Crystal record: CdSiAsP (P-4)

CdSiAsP was derived from CdSiP2 (I-42d) by making a 2 + 2 superlattice of P and As (001) planes.

How was it computed?
VASP relaxed the cell in HSE06, with PBE PAW potentials (Si, P, As, Cd), a 450 eV cutoff, Gaussian smearing of 0.02 eV, 25% exact exchange screened at 0.2 1/Å, and energies, forces and stresses corrected to twice the k-points along each axis by r2SCAN's change. A copy was also relaxed with r2SCAN (VASP).

Computing times, on virtual CPUs of a shared AMD EPYC server
Method | k-points | One run
HSE06 (VASP) | 3×3×2 | 5.9 min on 16 CPUs
r2SCAN (VASP) | 5×5×3 | 4.2 min on 2 CPUs
LMBJ (VASP) | 5×5×3 | 46 min on 1 CPU
CAM-B3LYP (VASP) | 3×3×2 | 4.6 min on 16 CPUs
One run is the wall time to compute the 16-atom cell from scratch, at fixed geometry with those k-points, plus any analysis of its bands, orbitals and charges, which differs between methods. Semilocal runs correct the energies, forces and stresses of HSE06 (VASP) for a coarse k-mesh, and a single run's time leaves them out.

The formation energy's elemental references include orthorhombic P. The HSE06 k-mesh is coarse, which can put its gap about 0.05 eV off.

Where are the atoms?
data_CdSiAsP
_symmetry_space_group_name_H-M 'P-4'
_symmetry_Int_Tables_number 81
_cell_length_a 5.802
_cell_length_b 5.802
_cell_length_c 10.706
_cell_angle_alpha 90
_cell_angle_beta 90
_cell_angle_gamma 90
loop_
_atom_site_label
_atom_site_fract_x
_atom_site_fract_y
_atom_site_fract_z
Si1 0.5 0 0.2401
Si2 0.5 0.5 0
Si3 0 0 0.5
As1 0.2492 0.2105 0.3695
P1 0.7006 0.2493 0.1195
Cd1 0 0.5 0.2369
Cd2 0 0 0
Cd3 0.5 0.5 0.5

What does the calculation predict?
Property | Method and value
Band gap (eV) | HSE06 gives 1.92, r2SCAN gives 1.53
Formation energy (eV/atom) | HSE06 gives −0.227, r2SCAN gives −0.237
Volume per atom (Å³) | HSE06 gives 22.53, r2SCAN gives 22.55

In HSE06 the gap is direct in this ordered cell; the valence edge is mainly As p and P p. CAM-B3LYP typically makes a semiconductor's gap 2.5 eV too wide. The hybrid CAM-B3LYP in the program VASP disagrees on the band gap, giving 4.49 eV.

What is known of its stability?
At 0 K, the machine-learned potential SevenNet-l3i5+D3(BJ) finds no imaginary vibration in a supercell of 64 atoms.